Relaxed structures: Ba4FeNiO8

Biaxial strain was applied to Ba4FeNiO8 in the (001) plane. Positive strain is tensile. Indices refer to the conventional cell of the ordered crystal (Pc). The atoms and the rest of the lattice relaxed, so that the only stress is the imposed one.

Ba4FeNiO8 (Pc), +0.75% biaxial strain in the (001) plane, spin-polarized, relaxed in PBE:
{"group": "Pc", "cell": {"a": 6.168, "b": 7.766, "c": 11.437, "beta": 118.31}, "sites": [["Ba", "2a", 0.0294, 0.2605, 0.8074], ["Ba", "2a", 0.3215, 0.1014, 0.5774], ["Ba", "2a", 0.6762, 0.4062, 0.4214], ["Ba", "2a", 0.9763, 0.245, 0.1961], ["Fe", "2a", 0.6591, 0.0278, 0.9166], ["Ni", "2a", 0.342, 0.4698, 0.0841], ["O", "2a", 0.128, 0.4352, 0.6312], ["O", "2a", 0.246, 0.4071, 0.4305], ["O", "2a", 0.3052, 0.244, 0.0986], ["O", "2a", 0.3342, 0.0021, 0.3373], ["O", "2a", 0.6691, 0.4951, 0.6621], ["O", "2a", 0.6909, 0.2522, 0.9002], ["O", "2a", 0.7541, 0.0872, 0.5702], ["O", "2a", 0.8681, 0.0611, 0.3671]]}

Ba4FeNiO8 (Pc), +1.5% biaxial strain in the (001) plane, spin-polarized, relaxed in PBE:
{"group": "Pc", "cell": {"a": 6.214, "b": 7.824, "c": 11.358, "beta": 118.58}, "sites": [["Ba", "2a", 0.0251, 0.2607, 0.8056], ["Ba", "2a", 0.3217, 0.0981, 0.5769], ["Ba", "2a", 0.6725, 0.4055, 0.4192], ["Ba", "2a", 0.9761, 0.2441, 0.1961], ["Fe", "2a", 0.6583, 0.0285, 0.9156], ["Ni", "2a", 0.3421, 0.4728, 0.0844], ["O", "2a", 0.1244, 0.4374, 0.6288], ["O", "2a", 0.2493, 0.402, 0.4322], ["O", "2a", 0.3151, 0.2505, 0.1084], ["O", "2a", 0.3326, 0.0043, 0.8356], ["O", "2a", 0.6678, 0.4971, 0.6591], ["O", "2a", 0.6959, 0.2518, 0.9012], ["O", "2a", 0.7489, 0.0892, 0.569], ["O", "2a", 0.8702, 0.0584, 0.3678]]}

Ba4FeNiO8 (Pc), +2.25% biaxial strain in the (001) plane, spin-polarized, relaxed in PBE:
{"group": "Pc", "cell": {"a": 6.26, "b": 7.882, "c": 11.297, "beta": 118.73}, "sites": [["Ba", "2a", 0.024, 0.2595, 0.8061], ["Ba", "2a", 0.3219, 0.0978, 0.5767], ["Ba", "2a", 0.6728, 0.4073, 0.4198], ["Ba", "2a", 0.9779, 0.244, 0.1962], ["Fe", "2a", 0.6576, 0.0268, 0.9151], ["Ni", "2a", 0.3428, 0.4735, 0.085], ["O", "2a", 0.1256, 0.4373, 0.6289], ["O", "2a", 0.2545, 0.3998, 0.4333], ["O", "2a", 0.3098, 0.2522, 0.1052], ["O", "2a", 0.3323, 0.0059, 0.8339], ["O", "2a", 0.6683, 0.4995, 0.1617], ["O", "2a", 0.6979, 0.2487, 0.9019], ["O", "2a", 0.7447, 0.0917, 0.5683], ["O", "2a", 0.8699, 0.0593, 0.368]]}

Ba4FeNiO8 (Pc), +2.25% biaxial strain in the (001) plane, other dimensions held, spin-polarized, relaxed in PBE:
{"group": "Pc", "cell": {"a": 6.26, "b": 7.882, "c": 11.582, "beta": 118.56}, "sites": [["Ba", "2a", 0.0244, 0.26, 0.8059], ["Ba", "2a", 0.3192, 0.0972, 0.5735], ["Ba", "2a", 0.6775, 0.4095, 0.4249], ["Ba", "2a", 0.9797, 0.2442, 0.1972], ["Fe", "2a", 0.6589, 0.0281, 0.9157], ["Ni", "2a", 0.342, 0.4711, 0.0847], ["O", "2a", 0.1281, 0.4371, 0.6303], ["O", "2a", 0.2521, 0.405, 0.4338], ["O", "2a", 0.3006, 0.2488, 0.0973], ["O", "2a", 0.3346, 0.0045, 0.8351], ["O", "2a", 0.6676, 0.4997, 0.1623], ["O", "2a", 0.7001, 0.2499, 0.9046], ["O", "2a", 0.7466, 0.0887, 0.5667], ["O", "2a", 0.8687, 0.0589, 0.368]]}
